Relaxed structures: Rb2CdSe2O6

In Rb2CdSe2O6, one O atom in 24 was replaced by P, S or As. All runs used one cell of 44 atoms, in which the atoms and the lattice relaxed.

Rb2CdSe2O6 (R-3m), relaxed in HSE06:
{"group": "R-3m", "cell": {"a": 5.782, "c": 19.904}, "sites": [["Cd", "3a", 0, 0, 0], ["O", "18h", 0.0268, 0.5134, 0.2583], ["Rb", "6c", 0, 0, 0.1971], ["Se", "6c", 0, 0, 0.3728]]}

Rb2CdSe2O6 (R-3m), relaxed in r2SCAN+D4:
{"group": "R-3m", "cell": {"a": 5.739, "c": 19.598}, "sites": [["Cd", "3a", 0, 0, 0], ["O", "18h", 0.0236, 0.5118, 0.2566], ["Rb", "6c", 0, 0, 0.1966], ["Se", "6c", 0, 0, 0.3733]]}

P substituting for O in Rb2CdSe2O6 (R-3m), 1 in 24, spin-polarized, relaxed in HSE06:
44
Lattice="5.9233 3.3057 -6.7941 -5.7877 3.3415 -6.6567 -0.0989 6.7826 6.7941" pbc="T T T"
Rb 0.106 6.664 -9.427
O 1.662 4.226 -8.252
O 4.333 4.224 -8.317
O 2.996 6.536 -8.252
O -4.197 4.215 -8.183
O -1.522 4.233 -8.187
O -2.848 6.518 -8.192
O -1.245 9.296 -8.192
O 1.397 9.29 -8.187
O 0.075 11.615 -8.183
Se 3.013 4.986 -7.575
Se -2.858 4.996 -7.484
Se 0.069 10.065 -7.484
Cd 0.051 3.378 -6.704
Cd 2.924 8.355 -6.704
Cd -2.828 8.358 -6.49
Se 0.06 6.691 -5.911
O 0.071 5.148 -5.223
O -1.258 7.452 -5.155
O 1.402 7.453 -5.223
Rb 3.136 4.915 -4.195
Rb -2.887 5.04 -3.907
Rb 0.017 10.068 -3.907
Rb -0.009 3.114 -2.821
Rb 3.123 8.54 -2.821
Rb -2.981 8.446 -2.587
P 1.425 5.903 -1.645
O -1.59 6.08 -1.393
O -0.236 8.425 -1.393
Se -0.302 6.9 -0.648
Cd -5.87 10.115 0.108
Se 0.032 3.393 0.826
Se 2.902 8.364 0.826
Se -2.979 8.446 0.928
O -0.051 1.819 1.447
O 4.224 9.222 1.447
O -1.319 4.17 1.496
O 1.554 9.145 1.496
O -2.979 6.904 1.626
O -4.313 9.216 1.633
O -1.644 9.216 1.626
O 1.333 4.066 1.667
O 2.97 6.901 1.667
Rb 0.061 6.69 2.744

P substituting for O in Rb2CdSe2O6 (R-3m), 1 in 24, spin-polarized, relaxed in PBEsol:
44
Lattice="5.8587 3.2942 -6.6783 -5.7506 3.3201 -6.5708 -0.0764 6.7209 6.6783" pbc="T T T"
Rb 0.088 6.626 -9.295
O 1.619 4.187 -8.161
O 4.314 4.186 -8.237
O 2.965 6.52 -8.161
O -4.188 4.179 -8.116
O -1.485 4.222 -8.115
O -2.843 6.517 -8.119
O -1.283 9.218 -8.119
O 1.383 9.19 -8.115
O 0.069 11.552 -8.116
Se 2.984 4.954 -7.469
Se -2.844 4.978 -7.395
Se 0.05 9.989 -7.395
Cd 0.042 3.362 -6.608
Cd 2.892 8.298 -6.608
Cd -2.818 8.304 -6.372
Se 0.054 6.645 -5.807
O 0.066 5.089 -5.098
O 1.408 7.414 -5.098
O -1.276 7.413 -5.029
O -4.399 7.35 -4.87
O -2.783 10.149 -4.87
Rb 3.099 4.888 -4.13
Rb -2.873 4.995 -3.864
Rb 0.02 10.005 -3.864
Rb -0.012 3.121 -2.778
Rb 3.073 8.465 -2.778
Rb -2.951 8.38 -2.577
P 1.438 5.846 -1.599
O -1.583 6.008 -1.432
O -0.212 8.382 -1.432
Se -0.304 6.852 -0.641
Se 0.046 3.37 0.817
Se 2.887 8.29 0.817
Se -2.948 8.379 0.884
O -0.055 1.778 1.448
O 4.215 9.174 1.448
O -1.319 4.161 1.496
O 1.519 9.077 1.496
O -2.952 6.823 1.602
O -4.294 9.156 1.61
O -1.603 9.16 1.602
Rb 0.049 6.648 2.708
Cd -0.06 6.711 6.637

P substituting for O in Rb2CdSe2O6 (R-3m), 1 in 24, spin-polarized, relaxed in r2SCAN:
44
Lattice="5.8896 3.2951 -6.7084 -5.7723 3.3326 -6.5871 -0.0912 6.7481 6.7084" pbc="T T T"
Rb 0.103 6.636 -9.338
O 1.643 4.199 -8.178
O 4.327 4.197 -8.249
O 2.983 6.52 -8.178
O -4.19 4.199 -8.125
O -1.501 4.23 -8.131
O -2.841 6.519 -8.126
O -1.268 9.244 -8.126
O 1.385 9.228 -8.131
O 0.067 11.572 -8.125
Se 3.002 4.962 -7.493
Se -2.846 4.985 -7.413
Se 0.058 10.015 -7.413
Cd 0.047 3.373 -6.623
Cd 2.9 8.316 -6.623
Cd -2.823 8.325 -6.426
Se 0.053 6.665 -5.82
O 0.064 5.115 -5.121
O -1.272 7.43 -5.056
O 1.401 7.431 -5.121
Rb 3.131 4.888 -4.124
Rb -2.887 5.017 -3.859
Rb 0.01 10.034 -3.859
Rb -0.014 3.125 -2.798
Rb 3.085 8.493 -2.798
Rb -2.969 8.409 -2.599
P 1.404 5.885 -1.63
O -1.604 6.047 -1.408
O -0.24 8.408 -1.408
Se -0.32 6.88 -0.641
Cd -5.844 10.069 0.086
Se 0.034 3.377 0.818
Se 2.891 8.326 0.818
Se -2.977 8.414 0.901
O -0.042 1.795 1.45
O -1.325 4.153 1.501
O 1.539 9.114 1.501
O 4.223 9.182 1.45
O -2.975 6.864 1.608
O -4.313 9.185 1.627
O -1.634 9.187 1.608
O 1.338 4.055 1.668
O 2.956 6.857 1.668
Rb 0.043 6.67 2.736

P substituting for O in Rb2CdSe2O6 (R-3m), 1 in 24, spin-polarized, relaxed in r2SCAN+D4:
44
Lattice="5.8699 3.2861 -6.6601 -5.7575 3.3241 -6.5435 -0.089 6.7265 6.6601" pbc="T T T"
Rb 0.103 6.615 -9.279
O 4.317 4.183 -8.202
O -4.178 4.188 -8.079
O -1.492 4.225 -8.087
O 1.637 4.184 -8.13
O -2.837 6.508 -8.079
O 2.976 6.503 -8.13
O -1.273 9.215 -8.079
O 1.376 9.193 -8.087
O 0.065 11.537 -8.079
Se 2.994 4.946 -7.444
Se -2.838 4.975 -7.367
Se 0.054 9.983 -7.367
Cd 0.046 3.366 -6.577
Cd 2.889 8.29 -6.577
Cd -2.818 8.302 -6.383
Se 0.051 6.646 -5.772
O 0.062 5.097 -5.073
O 1.398 7.411 -5.073
O -1.273 7.41 -5.009
Rb 3.126 4.87 -4.088
Rb -2.88 5.002 -3.832
Rb 0.009 10.006 -3.832
Rb -0.014 3.123 -2.78
Rb 3.069 8.463 -2.78
Rb -2.961 8.385 -2.591
P 1.395 5.87 -1.625
O -1.604 6.027 -1.41
O -0.241 8.388 -1.41
Se -0.324 6.862 -0.639
Cd -5.826 10.039 0.079
Se 0.034 3.367 0.813
Se 2.882 8.3 0.813
Se -2.97 8.39 0.892
O -0.04 1.787 1.447
O 4.213 9.154 1.447
O -1.323 4.142 1.498
O 1.532 9.087 1.498
O -2.968 6.842 1.599
O -4.304 9.16 1.621
O -1.629 9.162 1.599
O 1.338 4.043 1.664
O 2.948 6.833 1.664
Rb 0.037 6.653 2.723

S substituting for O in Rb2CdSe2O6 (R-3m), 1 in 24, relaxed in HSE06:
44
Lattice="5.8987 3.2904 -6.7477 -5.8155 3.3576 -6.6405 -0.0998 6.7536 6.7477" pbc="T T T"
Rb 0.081 6.649 -9.383
O 1.641 4.21 -8.202
O 4.312 4.206 -8.248
O -1.544 4.258 -8.156
O 2.973 6.518 -8.202
O 1.339 9.252 -8.156
O -4.216 4.241 -8.144
O -2.866 6.543 -8.115
O -1.3 9.254 -8.115
O 0.018 11.575 -8.144
Se 2.988 4.971 -7.518
Se -2.876 5.004 -7.432
Se 0.028 10.033 -7.432
Cd 0.031 3.376 -6.667
Cd 2.891 8.33 -6.667
Cd -2.849 8.341 -6.542
Se 0.037 6.675 -5.87
O 0.05 5.131 -5.181
O 1.381 7.435 -5.181
O -1.28 7.435 -5.123
Rb 3.107 4.902 -4.119
Rb -2.905 5.046 -3.895
Rb -0.024 10.037 -3.895
Rb -0.009 3.154 -2.784
Rb 3.063 8.475 -2.784
Rb -3.032 8.447 -2.623
S 1.351 5.916 -1.698
O -1.638 6.112 -1.413
O -0.313 8.406 -1.413
Se -0.301 6.87 -0.72
Cd -5.899 10.102 0.098
Se 0.016 3.373 0.787
Se 2.886 8.344 0.787
Se -3.005 8.431 0.896
O -0.035 1.821 1.465
O -1.316 4.163 1.478
O 1.536 9.102 1.478
O 4.205 9.163 1.465
O 1.339 4.089 1.561
O 2.927 6.84 1.561
O -2.992 6.888 1.592
O -4.334 9.198 1.615
O -1.662 9.191 1.592
Rb 0.016 6.687 2.712

S substituting for O in Rb2CdSe2O6 (R-3m), 1 in 24, relaxed in PBEsol:
44
Lattice="5.8455 3.2742 -6.6351 -5.782 3.3382 -6.5477 -0.0873 6.6995 6.6351" pbc="T T T"
Rb 0.067 6.61 -9.244
O 4.302 4.165 -8.165
O -4.208 4.202 -8.07
O -1.507 4.237 -8.077
O 1.606 4.168 -8.11
O 2.952 6.499 -8.11
O 1.335 9.16 -8.077
O 0.016 11.517 -8.07
O -2.856 6.534 -8.035
O -1.328 9.18 -8.035
Se 2.968 4.936 -7.41
Se -2.859 4.979 -7.337
Se 0.017 9.96 -7.337
Cd 0.026 3.362 -6.566
Cd 2.86 8.27 -6.566
Cd -2.836 8.287 -6.433
Se 0.03 6.632 -5.763
O 0.043 5.074 -5.052
O 1.385 7.399 -5.052
O -1.3 7.4 -4.998
Rb 3.081 4.87 -4.052
Rb -2.899 5.008 -3.847
Rb -0.028 9.98 -3.847
Rb -0.008 3.149 -2.744
Rb 3.027 8.406 -2.744
Rb -3.013 8.389 -2.605
S 1.36 5.864 -1.659
O -1.652 6.061 -1.439
O -0.316 8.374 -1.439
Se -0.318 6.833 -0.707
Cd -5.85 10.026 0.068
Se 0.023 3.35 0.777
Se 2.869 8.279 0.777
Se -2.984 8.372 0.863
O -0.039 1.781 1.469
O -1.323 4.152 1.481
O 1.501 9.044 1.481
O 4.197 9.117 1.469
O 1.354 4.061 1.585
O -2.973 6.815 1.579
O 2.918 6.77 1.585
O -4.325 9.146 1.603
O -1.63 9.141 1.579
Rb 0.01 6.643 2.679

S substituting for O in Rb2CdSe2O6 (R-3m), 1 in 24, relaxed in r2SCAN:
44
Lattice="5.869 3.2817 -6.6684 -5.7968 3.3468 -6.5726 -0.0925 6.7235 6.6684" pbc="T T T"
Rb 0.074 6.627 -9.296
O 4.307 4.183 -8.186
O -4.209 4.221 -8.091
O -1.523 4.246 -8.101
O 1.624 4.187 -8.137
O -2.855 6.537 -8.058
O 2.962 6.506 -8.137
O -1.312 9.209 -8.058
O 1.338 9.201 -8.101
O 0.016 11.54 -8.091
Se -2.864 4.989 -7.367
Se 2.978 4.951 -7.443
Se 0.024 9.99 -7.367
Cd 0.03 3.37 -6.592
Cd 2.873 8.294 -6.592
Cd -2.836 8.308 -6.469
Se 0.032 6.651 -5.783
O 0.046 5.1 -5.084
O 1.382 7.415 -5.084
O -1.291 7.415 -5.025
Rb 3.1 4.88 -4.058
Rb -2.906 5.022 -3.848
Rb -0.026 10.011 -3.848
Rb -0.013 3.155 -2.767
Rb 3.038 8.439 -2.767
Rb -3.016 8.412 -2.628
S 1.347 5.893 -1.678
O -1.648 6.086 -1.422
O -0.318 8.39 -1.422
Se -0.314 6.851 -0.708
Cd -5.869 10.059 0.079
Se 0.017 3.357 0.781
Se 2.878 8.312 0.781
Se -2.997 8.4 0.874
O -0.027 1.797 1.47
O -1.324 4.146 1.484
O 1.524 9.079 1.484
O 4.207 9.13 1.47
O 1.343 4.079 1.568
O 2.916 6.803 1.568
O -2.983 6.85 1.58
O -4.329 9.169 1.611
O -1.648 9.164 1.58
Rb 0.009 6.665 2.707

S substituting for O in Rb2CdSe2O6 (R-3m), 1 in 24, relaxed in r2SCAN+D4:
44
Lattice="5.8503 3.2735 -6.622 -5.7808 3.3376 -6.5296 -0.0902 6.7032 6.622" pbc="T T T"
Rb 0.076 6.607 -9.239
O -1.514 4.238 -8.058
O 1.618 4.173 -8.09
O 4.298 4.17 -8.141
O 2.955 6.489 -8.09
O 1.333 9.169 -8.058
O -4.197 4.209 -8.047
O -2.849 6.524 -8.015
O -1.314 9.182 -8.015
O 0.017 11.508 -8.047
Se 2.97 4.936 -7.396
Se -2.855 4.978 -7.324
Se 0.022 9.96 -7.324
Cd 0.03 3.363 -6.547
Cd 2.863 8.27 -6.547
Cd -2.829 8.284 -6.424
Se 0.031 6.633 -5.737
O 0.045 5.084 -5.037
O -1.29 7.396 -4.978
O 1.38 7.396 -5.037
Rb 3.096 4.864 -4.024
Rb -2.899 5.008 -3.822
Rb -0.026 9.983 -3.822
Rb -0.012 3.151 -2.751
Rb 3.025 8.412 -2.751
Rb -3.008 8.388 -2.618
S 1.342 5.876 -1.671
O -1.646 6.067 -1.422
O -0.317 8.369 -1.422
Se -0.315 6.833 -0.704
Cd -5.85 10.029 0.074
Se 0.017 3.347 0.778
Se 2.87 8.288 0.778
Se -2.989 8.377 0.867
O -0.026 1.789 1.467
O -1.322 4.135 1.482
O 1.518 9.055 1.482
O 4.198 9.104 1.467
O 1.341 4.068 1.566
O -2.976 6.829 1.573
O 2.908 6.782 1.566
O -4.319 9.145 1.606
O -1.642 9.139 1.573
Rb 0.005 6.648 2.696

As substituting for O in Rb2CdSe2O6 (R-3m), 1 in 24, spin-polarized, relaxed in HSE06:
44
Lattice="5.9522 3.2947 -6.8301 -5.7935 3.3449 -6.665 -0.1228 6.8021 6.8301" pbc="T T T"
Rb 0.12 6.662 -9.445
O 1.68 4.221 -8.28
O 4.353 4.218 -8.349
O 3.014 6.532 -8.28
O -4.196 4.21 -8.196
O -1.517 4.245 -8.2
O -2.856 6.519 -8.222
O -1.244 9.31 -8.222
O 1.394 9.288 -8.2
O 0.086 11.626 -8.196
Se 3.033 4.98 -7.606
Se -2.858 5.003 -7.503
Se 0.068 10.071 -7.503
Cd 0.058 3.381 -6.726
Cd 2.93 8.356 -6.726
Cd -2.816 8.357 -6.448
Se 0.075 6.688 -5.924
O 0.092 5.142 -5.243
O -1.237 7.445 -5.152
O 1.422 7.446 -5.243
Rb 3.177 4.897 -4.244
Rb -2.887 5.042 -3.904
Rb 0.019 10.076 -3.904
Rb -0.012 3.064 -2.838
Rb 3.169 8.575 -2.838
Rb -3.013 8.471 -2.557
As 1.447 5.896 -1.678
O -1.651 6.123 -1.378
O -0.299 8.466 -1.378
Se -0.363 6.941 -0.631
Cd -5.897 10.136 0.135
Se 0.036 3.4 0.833
Se 2.903 8.365 0.833
Se -3.006 8.467 0.954
O -0.06 1.823 1.443
O 4.221 9.237 1.443
O -1.315 4.184 1.494
O 1.548 9.144 1.494
O 1.333 4.059 1.695
O -3.005 6.923 1.651
O 2.98 6.913 1.695
O -4.34 9.237 1.662
O -1.669 9.238 1.651
Rb 0.077 6.687 2.736

As substituting for O in Rb2CdSe2O6 (R-3m), 1 in 24, spin-polarized, relaxed in PBEsol:
44
Lattice="5.8822 3.2878 -6.7088 -5.7569 3.3238 -6.5812 -0.0938 6.7381 6.7088" pbc="T T T"
Rb 0.098 6.627 -9.313
O 4.333 4.182 -8.27
O 1.635 4.184 -8.187
O -2.854 6.523 -8.158
O 2.983 6.518 -8.187
O -1.288 9.236 -8.158
O -4.186 4.175 -8.133
O -1.477 4.244 -8.126
O 1.374 9.184 -8.126
O 0.08 11.564 -8.133
Se 3.004 4.95 -7.499
Se -2.846 4.993 -7.419
Se 0.042 9.995 -7.419
Cd 0.047 3.367 -6.628
Cd 2.896 8.302 -6.628
Cd -2.802 8.302 -6.317
Se 0.072 6.643 -5.813
O 0.089 5.083 -5.111
O 1.431 7.407 -5.111
O -1.252 7.407 -5.015
O -4.406 7.344 -4.848
O -2.774 10.169 -4.848
Rb 3.136 4.873 -4.177
Rb -2.875 4.997 -3.861
Rb 0.023 10.018 -3.861
Rb -0.012 3.08 -2.799
Rb 3.115 8.497 -2.799
Rb -2.983 8.406 -2.553
As 1.467 5.837 -1.62
O -1.642 6.052 -1.424
O -0.274 8.422 -1.424
Se -0.367 6.896 -0.628
Se 0.053 3.378 0.822
Se 2.89 8.291 0.822
Se -2.97 8.399 0.904
O -0.065 1.782 1.44
O 4.213 9.191 1.44
O -1.314 4.177 1.489
O 1.514 9.075 1.489
O -2.975 6.841 1.62
O -4.317 9.176 1.631
O -1.624 9.181 1.62
Rb 0.059 6.65 2.701
Cd -0.073 6.726 6.662

As substituting for O in Rb2CdSe2O6 (R-3m), 1 in 24, spin-polarized, relaxed in r2SCAN:
44
Lattice="5.916 3.2856 -6.7338 -5.7819 3.3382 -6.5904 -0.1126 6.7662 6.7338" pbc="T T T"
Rb 0.119 6.633 -9.35
O 4.347 4.192 -8.272
O 1.661 4.194 -8.196
O 3.002 6.516 -8.196
O -4.19 4.197 -8.132
O -1.497 4.245 -8.138
O -2.849 6.523 -8.144
O 1.379 9.225 -8.138
O -1.27 9.258 -8.144
O 0.074 11.582 -8.132
Se 3.022 4.956 -7.514
Se -2.848 4.994 -7.425
Se 0.055 10.021 -7.425
Cd 0.052 3.379 -6.635
Cd 2.903 8.317 -6.635
Cd -2.811 8.324 -6.391
Se 0.065 6.664 -5.824
O 0.08 5.111 -5.131
O 1.417 7.427 -5.131
O -1.255 7.426 -5.045
O -4.444 7.388 -4.902
O -2.816 10.207 -4.902
Rb 3.174 4.869 -4.16
Rb -2.891 5.023 -3.854
Rb 0.008 10.044 -3.854
Rb -0.016 3.082 -2.815
Rb 3.126 8.525 -2.815
Rb -3.001 8.434 -2.578
As 1.417 5.883 -1.666
O -1.668 6.092 -1.392
O -0.306 8.45 -1.392
Se -0.385 6.923 -0.622
Cd -5.871 10.091 0.105
Se 0.037 3.384 0.821
Se 2.891 8.328 0.821
Se -3.007 8.438 0.922
O -0.049 1.799 1.444
O 4.221 9.195 1.444
O -1.324 4.167 1.498
O 1.533 9.115 1.498
O -3.005 6.886 1.626
O -1.663 9.211 1.626
O -4.343 9.209 1.651
Rb 0.056 6.669 2.732

As substituting for O in Rb2CdSe2O6 (R-3m), 1 in 24, spin-polarized, relaxed in r2SCAN+D4:
44
Lattice="5.8961 3.2773 -6.6835 -5.7671 3.3297 -6.5454 -0.1099 6.7448 6.6835" pbc="T T T"
Rb 0.121 6.612 -9.29
O 4.338 4.177 -8.224
O -4.178 4.186 -8.085
O -1.487 4.242 -8.094
O 1.656 4.179 -8.145
O -2.844 6.514 -8.092
O 2.995 6.499 -8.145
O -1.277 9.229 -8.092
O 1.369 9.189 -8.094
O 0.072 11.547 -8.085
Se 3.015 4.94 -7.463
Se -2.839 4.983 -7.376
Se 0.051 9.989 -7.376
Cd 0.052 3.373 -6.587
Cd 2.891 8.291 -6.587
Cd -2.804 8.301 -6.349
Se 0.063 6.645 -5.774
O 0.078 5.094 -5.08
O 1.414 7.408 -5.08
O -1.256 7.406 -4.996
O -4.43 7.368 -4.862
O -2.81 10.175 -4.862
Rb 3.169 4.852 -4.122
Rb -2.884 5.009 -3.825
Rb 0.006 10.015 -3.825
Rb -0.016 3.082 -2.795
Rb 3.109 8.495 -2.795
Rb -2.995 8.41 -2.573
As 1.406 5.87 -1.661
O -1.668 6.073 -1.394
O -0.307 8.43 -1.394
Se -0.391 6.907 -0.62
Cd -5.852 10.06 0.098
Se 0.038 3.375 0.816
Se 2.882 8.302 0.816
Se -3 8.413 0.913
O -0.047 1.791 1.44
O 4.211 9.168 1.44
O -1.321 4.156 1.494
O 1.527 9.089 1.494
O -2.997 6.863 1.617
O -4.333 9.183 1.645
O -1.656 9.186 1.617
Rb 0.046 6.655 2.718
